Relaxed structures: CH3N3O2S

In CH3N3O2S, every S atom was replaced by Se or Te. Each began in the structure of CH3N3O2S, and the atoms and the lattice relaxed within its symmetry.

CH3N3O2S (P-1), relaxed in r2SCAN+D3(BJ)-ATM (our DFT code):
{"group": "P-1", "cell": {"a": 5.617, "b": 5.952, "c": 7.454, "alpha": 72.56, "beta": 71.51, "gamma": 89.42}, "sites": [["C", "2i", 0.2218, 0.1703, 0.6274], ["H", "2i", 0.0848, 0.1832, 0.5498], ["H", "2i", 0.2083, 0.9937, 0.7306], ["H", "2i", 0.4115, 0.226, 0.5221], ["N", "2i", 0.3465, 0.1227, 0.171], ["N", "2i", 0.3595, 0.2379, 0.0172], ["N", "2i", 0.394, 0.373, 0.8476], ["O", "2i", 0.0827, 0.7184, 0.0692], ["O", "2i", 0.1662, 0.6059, 0.6296], ["S", "2i", 0.1436, 0.3707, 0.7632]]}

CH3N3O2Se (P-1), relaxed in rVV10 (our DFT code):
{"group": "P-1", "cell": {"a": 5.78, "b": 6.077, "c": 7.561, "alpha": 109.09, "beta": 108.73, "gamma": 90.4}, "sites": [["C", "2i", 0.2253, 0.1553, 0.3898], ["H", "2i", 0.104, 0.1904, 0.4786], ["H", "2i", 0.1873, 0.9784, 0.2786], ["H", "2i", 0.4207, 0.2102, 0.479], ["N", "2i", 0.348, 0.1116, 0.8178], ["N", "2i", 0.3774, 0.2338, 0.9768], ["N", "2i", 0.427, 0.3714, 0.1505], ["O", "2i", 0.1069, 0.7322, 0.9597], ["O", "2i", 0.1727, 0.6397, 0.3922], ["Se", "2i", 0.1431, 0.3689, 0.2387]]}

CH3N3O2Se (P-1), relaxed in r2SCAN+D3(BJ)-ATM (our DFT code):
{"group": "P-1", "cell": {"a": 5.74, "b": 6.043, "c": 7.601, "alpha": 71.25, "beta": 71.06, "gamma": 89.72}, "sites": [["C", "2i", 0.2232, 0.1547, 0.6163], ["H", "2i", 0.0975, 0.1831, 0.5324], ["H", "2i", 0.1929, 0.9793, 0.7249], ["H", "2i", 0.4163, 0.2094, 0.5227], ["N", "2i", 0.3457, 0.1215, 0.1751], ["N", "2i", 0.3722, 0.2369, 0.0186], ["N", "2i", 0.4194, 0.3681, 0.8468], ["O", "2i", 0.1034, 0.7277, 0.0455], ["O", "2i", 0.1711, 0.6328, 0.6126], ["Se", "2i", 0.1431, 0.3678, 0.7616]]}

CH3N3O2Se (P-1), held on the lattice of CH3N3O2S, relaxed in HSE06+D3 (VASP):
{"group": "P-1", "cell": {"a": 5.705, "b": 5.907, "c": 7.67, "alpha": 70.19, "beta": 70.24, "gamma": 87.29}, "sites": [["C", "2i", 0.2276, 0.1473, 0.6182], ["H", "2i", 0.1, 0.1763, 0.5359], ["H", "2i", 0.2007, 0.9682, 0.7287], ["H", "2i", 0.4214, 0.1999, 0.5232], ["N", "2i", 0.3369, 0.1376, 0.1765], ["N", "2i", 0.3651, 0.2429, 0.017], ["N", "2i", 0.4142, 0.3625, 0.8412], ["O", "2i", 0.1059, 0.7219, 0.0521], ["O", "2i", 0.17, 0.6386, 0.6045], ["Se", "2i", 0.1443, 0.3677, 0.7568]]}

CH3N3O2Se (P-1), held on the lattice of CH3N3O2S, relaxed in rVV10 (our DFT code):
{"group": "P-1", "cell": {"a": 5.633, "b": 5.958, "c": 7.4, "alpha": 72.12, "beta": 71.82, "gamma": 89.94}, "sites": [["C", "2i", 0.2285, 0.1475, 0.6093], ["H", "2i", 0.1036, 0.1808, 0.5186], ["H", "2i", 0.1916, 0.9711, 0.7218], ["H", "2i", 0.4272, 0.2008, 0.5204], ["N", "2i", 0.3496, 0.1075, 0.1848], ["N", "2i", 0.382, 0.2333, 0.0256], ["N", "2i", 0.433, 0.3736, 0.8521], ["O", "2i", 0.1076, 0.7277, 0.0392], ["O", "2i", 0.1709, 0.6407, 0.6053], ["Se", "2i", 0.1439, 0.3697, 0.7605]]}

CH3N3O2Se (P-1), held on the lattice of CH3N3O2S, relaxed in r2SCAN+D3(BJ) (our DFT code):
{"group": "P-1", "cell": {"a": 5.597, "b": 5.938, "c": 7.406, "alpha": 72.71, "beta": 71.75, "gamma": 89.74}, "sites": [["C", "2i", 0.2259, 0.1487, 0.6136], ["H", "2i", 0.0974, 0.1763, 0.5269], ["H", "2i", 0.1954, 0.9735, 0.7227], ["H", "2i", 0.4225, 0.2017, 0.5207], ["N", "2i", 0.3494, 0.1151, 0.179], ["N", "2i", 0.3779, 0.2351, 0.0224], ["N", "2i", 0.4259, 0.3704, 0.8509], ["O", "2i", 0.1042, 0.7251, 0.0434], ["O", "2i", 0.1699, 0.6331, 0.6119], ["Se", "2i", 0.1442, 0.3681, 0.7617]]}

CH3N3O2Se (P-1), held on the lattice of CH3N3O2S, relaxed in r2SCAN+D3(BJ)-ATM (our DFT code):
{"group": "P-1", "cell": {"a": 5.619, "b": 5.942, "c": 7.484, "alpha": 72.4, "beta": 71.11, "gamma": 89.0}, "sites": [["C", "2i", 0.2262, 0.1478, 0.615], ["H", "2i", 0.0968, 0.1747, 0.5309], ["H", "2i", 0.1975, 0.973, 0.7242], ["H", "2i", 0.422, 0.2005, 0.5206], ["N", "2i", 0.3465, 0.1212, 0.1767], ["N", "2i", 0.376, 0.2374, 0.0197], ["N", "2i", 0.4253, 0.3686, 0.8476], ["O", "2i", 0.1048, 0.7228, 0.0445], ["O", "2i", 0.1696, 0.6334, 0.6112], ["Se", "2i", 0.144, 0.3685, 0.761]]}
